Relaxed structures: Nb8As3P5

One point defect at a time was put into Nb8As3P5: P vacancy (site 1 of 3); As-on-P antisite (site 2 of 3); P-on-As antisite (site 1 of 2). The perfect cell has 32 atoms. Its lattice was held, and the atoms relaxed.

Nb8As3P5 (Cmm2), relaxed in r2SCAN:
{"group": "Cmm2", "cell": {"a": 6.761, "b": 6.772, "c": 11.582}, "sites": [["As", "2b", 0, 0.5, 0.67], ["As", "4e", 0, 0.2522, 0.4155], ["Nb", "2a", 0, 0, 0.243], ["Nb", "2b", 0, 0.5, 0.2424], ["Nb", "4c", 0.25, 0.25, 0.7554], ["Nb", "4d", 0.2449, 0, 0.5034], ["Nb", "4e", 0, 0.2501, 0.9991], ["P", "2a", 0, 0, 0.6718], ["P", "4c", 0.25, 0.25, 0.1636], ["P", "4d", 0.25, 0, 0.9189]]}

Nb8As3P5 (Cmm2), relaxed in PBEsol:
{"group": "Cmm2", "cell": {"a": 6.722, "b": 6.735, "c": 11.417}, "sites": [["As", "2b", 0, 0.5, 0.6703], ["As", "4e", 0, 0.2525, 0.4157], ["Nb", "2a", 0, 0, 0.2426], ["Nb", "2b", 0, 0.5, 0.242], ["Nb", "4c", 0.25, 0.25, 0.7551], ["Nb", "4d", 0.2445, 0, 0.5032], ["Nb", "4e", 0, 0.2501, 0.9987], ["P", "2a", 0, 0, 0.6724], ["P", "4c", 0.25, 0.25, 0.1639], ["P", "4d", 0.25, 0, 0.9193]]}

Nb8As3P5 (Cmm2), relaxed in r2SCAN+D3(BJ):
{"group": "Cmm2", "cell": {"a": 6.731, "b": 6.743, "c": 11.5}, "sites": [["As", "2b", 0, 0.5, 0.6701], ["As", "4e", 0, 0.2523, 0.4155], ["Nb", "2a", 0, 0, 0.243], ["Nb", "2b", 0, 0.5, 0.2424], ["Nb", "4c", 0.25, 0.25, 0.7553], ["Nb", "4d", 0.2449, 0, 0.5033], ["Nb", "4e", 0, 0.2501, 0.999], ["P", "2a", 0, 0, 0.6719], ["P", "4c", 0.25, 0.25, 0.1637], ["P", "4d", 0.25, 0, 0.919]]}

A neutral P vacancy (site 1 of 3) in Nb8As3P5 (Cmm2), 32-atom cell, relaxed in r2SCAN:
31
Lattice="0 6.7611 0 -6.7719 0 0 3.386 -3.3805 11.5825" pbc="T T T"
P -5.092 1.691 1.857
P -1.68 1.691 1.857
P -5.071 5.071 1.881
P -1.701 5.071 1.881
Nb -3.386 0.002 2.791
Nb 0 0.005 2.803
Nb -3.386 3.378 2.798
Nb 0 3.376 2.796
As -5.056 0 4.806
As -1.716 0 4.806
As -5.086 3.377 4.805
As -1.686 3.377 4.805
Nb 0 -1.657 5.815
Nb -3.386 1.722 5.85
Nb 0 1.654 5.821
Nb -3.386 5.035 5.841
As -3.386 -0.039 7.813
P 0 0.005 7.774
P -3.386 3.424 7.837
As 0 3.372 7.75
Nb -1.645 -1.689 8.765
Nb 1.645 -1.689 8.765
Nb -1.701 1.691 8.757
Nb 1.701 1.691 8.757
P 0 1.692 10.648
P 0 -1.69 10.656
P -3.386 1.691 10.676
Nb -1.649 0.016 11.57
Nb 1.649 0.016 11.57
Nb -1.649 3.367 11.569
Nb 1.649 3.367 11.569

A neutral P vacancy (site 1 of 3) in Nb8As3P5 (Cmm2), 32-atom cell, relaxed in PBEsol:
31
Lattice="0 6.7216 0 -6.7346 0 0 3.3673 -3.3608 11.4166" pbc="T T T"
P -5.062 1.681 1.838
P -1.672 1.681 1.838
P -5.045 5.042 1.851
P -1.69 5.042 1.851
Nb -3.367 0 2.747
Nb 0 0.004 2.76
Nb -3.367 3.361 2.755
Nb 0 3.358 2.753
As -5.027 0 4.74
As -1.708 0 4.74
As -5.061 3.358 4.74
As -1.674 3.358 4.74
Nb 0 -1.645 5.733
Nb 0 1.642 5.736
Nb -3.367 1.715 5.766
Nb -3.367 5.003 5.754
As 0 3.354 7.645
As -3.367 -0.036 7.702
P 0 0.005 7.672
P -3.367 3.4 7.727
Nb -1.645 -1.68 8.639
Nb 1.645 -1.68 8.639
Nb -1.689 1.681 8.626
Nb 1.689 1.681 8.626
P 0 -1.68 10.509
P -3.367 1.681 10.526
P 0 1.682 10.502
Nb -1.647 0.008 11.397
Nb 1.647 0.008 11.397
Nb -1.647 3.354 11.397
Nb 1.647 3.354 11.397

A neutral As-on-P antisite (site 2 of 3) in Nb8As3P5 (Cmm2), 32-atom cell, relaxed in r2SCAN:
32
Lattice="0 6.7611 0 -6.7719 0 0 3.386 -3.3805 11.5825" pbc="T T T"
As -5.079 1.69 1.902
P -1.693 1.69 1.912
P -5.079 5.071 1.889
P -1.693 5.071 1.882
Nb -3.359 -0.032 2.825
Nb -0.027 -0.032 2.832
Nb -3.359 3.412 2.832
Nb -0.027 3.412 2.825
As -5.064 -0.003 4.812
As -1.708 -0.002 4.834
As -5.094 3.384 4.812
As -1.678 3.382 4.834
Nb 0.004 -1.656 5.838
Nb -3.39 1.725 5.833
Nb 0.004 1.656 5.833
Nb -3.39 5.036 5.838
As -3.387 0 7.76
P 0.001 0 7.781
P -3.387 3.38 7.781
As 0.001 3.381 7.76
Nb -1.693 -1.69 8.745
Nb 1.693 -1.69 8.746
Nb -1.693 1.69 8.741
Nb 1.693 1.69 8.741
P -3.384 -1.69 10.637
P -0.001 -1.69 10.637
P -3.395 1.69 10.629
P 0.009 1.69 10.629
Nb -1.694 0.028 11.54
Nb -1.692 3.353 11.54
Nb 1.692 -3.375 11.568
Nb 1.694 -0.005 11.568

A neutral As-on-P antisite (site 2 of 3) in Nb8As3P5 (Cmm2), 32-atom cell, relaxed in PBEsol:
32
Lattice="0 6.7216 0 -6.7346 0 0 3.3673 -3.3608 11.4166" pbc="T T T"
As -5.051 1.68 1.88
P -1.684 1.68 1.887
P -5.051 5.041 1.866
P -1.684 5.041 1.856
Nb -3.34 -0.032 2.779
Nb -0.027 -0.032 2.787
Nb -3.34 3.393 2.787
Nb -0.027 3.393 2.779
As -5.034 -0.004 4.744
As -5.068 3.364 4.744
As -1.701 -0.002 4.768
As -1.666 3.363 4.768
Nb 0.005 1.643 5.747
Nb -3.372 1.718 5.747
Nb 0.004 -1.643 5.753
Nb -3.371 5.004 5.753
As -3.368 0 7.652
P 0.001 0 7.676
P -3.369 3.361 7.676
As 0.001 3.361 7.652
Nb -1.684 -1.68 8.616
Nb 1.684 -1.68 8.618
Nb -1.684 1.68 8.611
Nb 1.684 1.68 8.612
P -3.364 -1.681 10.49
P -0.003 -1.68 10.49
P -3.377 1.68 10.481
P 0.01 1.68 10.481
Nb 1.683 -3.355 11.398
Nb -1.684 0.028 11.371
Nb 1.684 -0.006 11.398
Nb -1.683 3.332 11.371

A neutral P-on-As antisite (site 1 of 2) in Nb8As3P5 (Cmm2), 32-atom cell, relaxed in r2SCAN:
32
Lattice="0 6.7611 0 -6.7719 0 0 3.386 -3.3805 11.5825" pbc="T T T"
P -5.079 1.691 1.895
P -1.693 1.691 1.895
P -5.079 5.07 1.895
P -1.693 5.07 1.895
Nb -3.386 0 2.811
Nb 0 0 2.817
Nb -3.386 3.381 2.821
Nb 0 3.381 2.82
As -5.066 0 4.818
As -1.706 0 4.818
As -5.081 3.381 4.829
As -1.691 3.381 4.829
Nb 0 -1.662 5.834
Nb 0 1.662 5.834
Nb -3.386 -1.695 5.867
Nb -3.386 1.695 5.867
P -3.386 0 7.76
P 0 0 7.763
P -3.386 3.381 7.787
As 0 3.381 7.775
Nb -1.717 -1.661 8.729
Nb 1.717 -1.661 8.729
Nb -1.717 1.661 8.729
Nb 1.717 1.661 8.729
P -3.386 -1.688 10.64
P 0 -1.687 10.624
P -3.386 1.688 10.64
P 0 1.687 10.624
Nb -1.691 0 11.569
Nb 1.691 0 11.569
Nb -1.69 3.381 11.563
Nb 1.69 3.381 11.563

A neutral P-on-As antisite (site 1 of 2) in Nb8As3P5 (Cmm2), 32-atom cell, relaxed in PBEsol:
32
Lattice="0 6.7216 0 -6.7346 0 0 3.3673 -3.3608 11.4166" pbc="T T T"
P -5.051 1.681 1.871
P -1.684 1.681 1.871
P -5.051 5.041 1.871
P -1.684 5.041 1.871
Nb -3.367 0 2.765
Nb 0 0 2.771
Nb -3.367 3.361 2.775
Nb 0 3.361 2.775
As -5.037 0 4.751
As -1.697 0 4.751
As -5.054 3.361 4.762
As -1.681 3.361 4.762
Nb 0 -1.651 5.749
Nb 0 1.651 5.749
Nb -3.367 -1.687 5.781
Nb -3.367 1.687 5.781
P -3.367 0 7.651
P 0 0 7.658
P -3.367 3.361 7.681
As 0 3.361 7.67
Nb -1.708 -1.65 8.601
Nb 1.708 -1.65 8.601
Nb -1.708 1.65 8.601
Nb 1.708 1.65 8.601
P -3.367 -1.678 10.493
P 0 -1.677 10.476
P -3.367 1.678 10.493
P 0 1.677 10.476
Nb -1.682 0 11.399
Nb 1.682 0 11.399
Nb -1.681 3.361 11.393
Nb 1.681 3.361 11.393

A neutral P-on-As antisite (site 1 of 2) in Nb8As3P5 (Cmm2), 32-atom cell, relaxed in r2SCAN+D3(BJ):
32
Lattice="0 6.7314 0 -6.743 0 0 3.3715 -3.3657 11.5002" pbc="T T T"
P -5.057 1.683 1.883
P -1.686 1.683 1.883
P -5.057 5.048 1.883
P -1.686 5.048 1.883
Nb -3.372 0 2.79
Nb 0 0 2.796
Nb -3.372 3.366 2.8
Nb 0 3.366 2.8
As -5.044 0 4.784
As -1.699 0 4.784
As -5.059 3.366 4.795
As -1.684 3.366 4.795
Nb -3.372 -1.688 5.824
Nb 0 -1.655 5.791
Nb -3.372 1.688 5.824
Nb 0 1.655 5.791
P -3.372 0 7.705
P 0 0 7.709
P -3.372 3.366 7.733
As 0 3.366 7.721
Nb -1.71 -1.654 8.666
Nb 1.71 -1.654 8.666
Nb -1.71 1.654 8.666
Nb 1.71 1.654 8.666
P 0 -1.679 10.55
P 0 1.679 10.55
P -3.372 -1.68 10.566
P -3.372 1.68 10.566
Nb -1.684 0 11.486
Nb 1.684 0 11.486
Nb -1.683 3.366 11.48
Nb 1.683 3.366 11.48
